Relaxed structures: MgSiN2

In MgSiN2, every N atom was replaced by P, As or Sb. Each began in the structure of MgSiN2, and the atoms and the lattice relaxed within its symmetry.

MgSiN2 (Cm), relaxed in BEEF-vdW (VASP):
{"group": "Cm", "cell": {"a": 10.197, "b": 3.04, "c": 5.661, "beta": 98.27}, "sites": [["Mg", "2a", 0.0005, 0, 0.0072], ["Mg", "2a", 0.2465, 0, 0.7492], ["N", "2a", 0.1656, 0.5, 0.5195], ["N", "2a", 0.2087, 0, 0.1083], ["N", "2a", 0.4258, 0.5, 0.3475], ["N", "2a", 0.4475, 0, 0.7856], ["Si", "2a", 0.2475, 0.5, 0.2686], ["Si", "2a", 0.4943, 0, 0.5139]]}

MgSiN2 (Cm), relaxed in LDA (SIESTA):
{"group": "Cm", "cell": {"a": 10.073, "b": 3.002, "c": 5.613, "beta": 98.31}, "sites": [["Mg", "2a", 0.0003, 0, 0.01], ["Mg", "2a", 0.2456, 0, 0.7486], ["N", "2a", 0.1661, 0.5, 0.5188], ["N", "2a", 0.209, 0, 0.1062], ["N", "2a", 0.4262, 0.5, 0.348], ["N", "2a", 0.4475, 0, 0.7873], ["Si", "2a", 0.2477, 0.5, 0.2673], ["Si", "2a", 0.494, 0, 0.5137]]}

MgSiP2 (Cm), relaxed in r2SCAN (our DFT code):
{"group": "Cm", "cell": {"a": 12.712, "b": 3.78, "c": 7.042, "beta": 97.8}, "sites": [["Mg", "2a", 0.0034, 0, 0.9992], ["Mg", "2a", 0.2471, 0, 0.7535], ["P", "2a", 0.1702, 0.5, 0.5438], ["P", "2a", 0.2035, 0, 0.0991], ["P", "2a", 0.4296, 0.5, 0.3295], ["P", "2a", 0.4429, 0, 0.7902], ["Si", "2a", 0.2475, 0.5, 0.2768], ["Si", "2a", 0.4924, 0, 0.5078]]}

MgSiP2 (Cm), relaxed in PBEsol (our DFT code):
{"group": "Cm", "cell": {"a": 12.672, "b": 3.765, "c": 7.043, "beta": 97.68}, "sites": [["Mg", "2a", 0.0038, 0, 0.9999], ["Mg", "2a", 0.2465, 0, 0.7538], ["P", "2a", 0.17, 0.5, 0.5439], ["P", "2a", 0.2041, 0, 0.0992], ["P", "2a", 0.4298, 0.5, 0.3287], ["P", "2a", 0.4426, 0, 0.7902], ["Si", "2a", 0.2477, 0.5, 0.2774], ["Si", "2a", 0.492, 0, 0.5069]]}

MgSiP2 (Cm), relaxed in BEEF-vdW (VASP):
{"group": "Cm", "cell": {"a": 12.778, "b": 3.803, "c": 7.059, "beta": 97.81}, "sites": [["Mg", "2a", 0.0037, 0, 0.9983], ["Mg", "2a", 0.2474, 0, 0.7533], ["P", "2a", 0.1701, 0.5, 0.545], ["P", "2a", 0.2032, 0, 0.099], ["P", "2a", 0.4296, 0.5, 0.3286], ["P", "2a", 0.4426, 0, 0.7907], ["Si", "2a", 0.2475, 0.5, 0.2773], ["Si", "2a", 0.4923, 0, 0.5077]]}

MgSiP2 (Cm), relaxed in LDA (SIESTA):
{"group": "Cm", "cell": {"a": 12.647, "b": 3.76, "c": 7.013, "beta": 97.67}, "sites": [["Mg", "2a", 0.0041, 0, 0.0006], ["Mg", "2a", 0.2459, 0, 0.7535], ["P", "2a", 0.1704, 0.5, 0.5445], ["P", "2a", 0.2038, 0, 0.0981], ["P", "2a", 0.4302, 0.5, 0.3282], ["P", "2a", 0.4421, 0, 0.7915], ["Si", "2a", 0.248, 0.5, 0.2766], ["Si", "2a", 0.4921, 0, 0.5069]]}

MgSiAs2 (Cm), relaxed in PBEsol (our DFT code):
{"group": "Cm", "cell": {"a": 13.212, "b": 3.938, "c": 7.271, "beta": 97.85}, "sites": [["As", "2a", 0.1708, 0.5, 0.5511], ["As", "2a", 0.2026, 0, 0.0965], ["As", "2a", 0.4305, 0.5, 0.3235], ["As", "2a", 0.4414, 0, 0.7939], ["Mg", "2a", 0.0048, 0, 0.9962], ["Mg", "2a", 0.2474, 0, 0.7534], ["Si", "2a", 0.2473, 0.5, 0.2787], ["Si", "2a", 0.4917, 0, 0.5067]]}

MgSiAs2 (Cm), relaxed in BEEF-vdW (VASP):
{"group": "Cm", "cell": {"a": 13.417, "b": 4.008, "c": 7.333, "beta": 98.06}, "sites": [["As", "2a", 0.1712, 0.5, 0.5527], ["As", "2a", 0.2014, 0, 0.0949], ["As", "2a", 0.4303, 0.5, 0.3233], ["As", "2a", 0.4415, 0, 0.7956], ["Mg", "2a", 0.0047, 0, 0.995], ["Mg", "2a", 0.2486, 0, 0.7521], ["Si", "2a", 0.2469, 0.5, 0.2784], ["Si", "2a", 0.4919, 0, 0.5079]]}

MgSiAs2 (Cm), relaxed in LDA (SIESTA):
{"group": "Cm", "cell": {"a": 13.201, "b": 3.939, "c": 7.232, "beta": 97.92}, "sites": [["As", "2a", 0.1713, 0.5, 0.551], ["As", "2a", 0.202, 0, 0.0934], ["As", "2a", 0.4308, 0.5, 0.3241], ["As", "2a", 0.4411, 0, 0.797], ["Mg", "2a", 0.0048, 0, 0.9982], ["Mg", "2a", 0.2474, 0, 0.7513], ["Si", "2a", 0.2472, 0.5, 0.2764], ["Si", "2a", 0.4919, 0, 0.5085]]}

MgSiSb2 (Cm), relaxed in r2SCAN (our DFT code):
{"group": "Cm", "cell": {"a": 14.441, "b": 4.326, "c": 7.841, "beta": 98.42}, "sites": [["Mg", "2a", 0.0047, 0, 0.9921], ["Mg", "2a", 0.2483, 0, 0.7558], ["Sb", "2a", 0.1723, 0.5, 0.5597], ["Sb", "2a", 0.1999, 0, 0.096], ["Sb", "2a", 0.431, 0.5, 0.3179], ["Sb", "2a", 0.4406, 0, 0.7953], ["Si", "2a", 0.2476, 0.5, 0.2811], ["Si", "2a", 0.492, 0, 0.5021]]}

MgSiSb2 (Cm), relaxed in PBEsol (our DFT code):
{"group": "Cm", "cell": {"a": 14.363, "b": 4.304, "c": 7.823, "beta": 98.16}, "sites": [["Mg", "2a", 0.0063, 0, 0.9912], ["Mg", "2a", 0.247, 0, 0.7578], ["Sb", "2a", 0.1716, 0.5, 0.561], ["Sb", "2a", 0.2013, 0, 0.0989], ["Sb", "2a", 0.4314, 0.5, 0.3155], ["Sb", "2a", 0.4398, 0, 0.7935], ["Si", "2a", 0.2479, 0.5, 0.283], ["Si", "2a", 0.4912, 0, 0.499]]}

MgSiSb2 (Cm), relaxed in BEEF-vdW (VASP):
{"group": "Cm", "cell": {"a": 14.624, "b": 4.393, "c": 7.917, "beta": 98.44}, "sites": [["Mg", "2a", 0.0056, 0, 0.9918], ["Mg", "2a", 0.2482, 0, 0.7546], ["Sb", "2a", 0.1722, 0.5, 0.5613], ["Sb", "2a", 0.2002, 0, 0.0956], ["Sb", "2a", 0.431, 0.5, 0.3171], ["Sb", "2a", 0.4402, 0, 0.7968], ["Si", "2a", 0.2474, 0.5, 0.2812], ["Si", "2a", 0.4916, 0, 0.5016]]}

MgSiSb2 (Cm), relaxed in LDA (SIESTA):
{"group": "Cm", "cell": {"a": 14.34, "b": 4.303, "c": 7.786, "beta": 98.22}, "sites": [["Mg", "2a", 0.0062, 0, 0.9935], ["Mg", "2a", 0.2474, 0, 0.7547], ["Sb", "2a", 0.1719, 0.5, 0.5605], ["Sb", "2a", 0.201, 0, 0.0956], ["Sb", "2a", 0.4315, 0.5, 0.3168], ["Sb", "2a", 0.4398, 0, 0.797], ["Si", "2a", 0.2476, 0.5, 0.2808], ["Si", "2a", 0.4912, 0, 0.5012]]}
